Relaxed structures: InSc2GaN4

Shear strain was applied to InSc2GaN4 between [100] and [001]. The strain is the decrease of the right angle between them, in hundredths of a radian. Only the atoms relaxed in the strained cells.

InSc2GaN4 (I-4m2), +1.5% shear strain between [100] and [001], relaxed in PBE (VASP):
{"group": "Cm", "cell": {"a": 9.909, "b": 4.576, "c": 4.576, "beta": 116.64}, "sites": [["Ga", "2a", 0.2503, 0.5, 0.2708], ["In", "2a", 0, 0, 0.0023], ["N", "2a", 0.0076, 0.5, 0.0041], ["N", "2a", 0.2441, 0.5, 0.7265], ["N", "2a", 0.2558, 0, 0.2506], ["N", "2a", 0.4927, 0.5, 0.4915], ["Sc", "2a", 0.2498, 0, 0.7539], ["Sc", "2a", 0.4997, 0, 0.5003]]}

InSc2GaN4 (I-4m2), +3% shear strain between [100] and [001], relaxed in PBE (VASP):
{"group": "Cm", "cell": {"a": 9.848, "b": 4.576, "c": 4.577, "beta": 115.96}, "sites": [["Ga", "2a", 0.2496, 0, 0.7296], ["In", "2a", 0.0001, 0, 0.9981], ["N", "2a", 0.0073, 0, 0.5087], ["N", "2a", 0.2444, 0.5, 0.7496], ["N", "2a", 0.2559, 0, 0.2721], ["N", "2a", 0.4923, 0, 0.9948], ["Sc", "2a", 0.0004, 0.5, 0.5026], ["Sc", "2a", 0.2502, 0.5, 0.2445]]}

InSc2GaN4 (I-4m2), +4.5% shear strain between [100] and [001], relaxed in PBE (VASP):
{"group": "Cm", "cell": {"a": 9.788, "b": 4.576, "c": 4.577, "beta": 115.27}, "sites": [["Ga", "2a", 0.2493, 0, 0.7274], ["In", "2a", 0.0003, 0, 0.9982], ["N", "2a", 0.0072, 0, 0.5088], ["N", "2a", 0.2444, 0.5, 0.7503], ["N", "2a", 0.256, 0, 0.2733], ["N", "2a", 0.4921, 0, 0.9944], ["Sc", "2a", 0.0005, 0.5, 0.5045], ["Sc", "2a", 0.2502, 0.5, 0.2431]]}
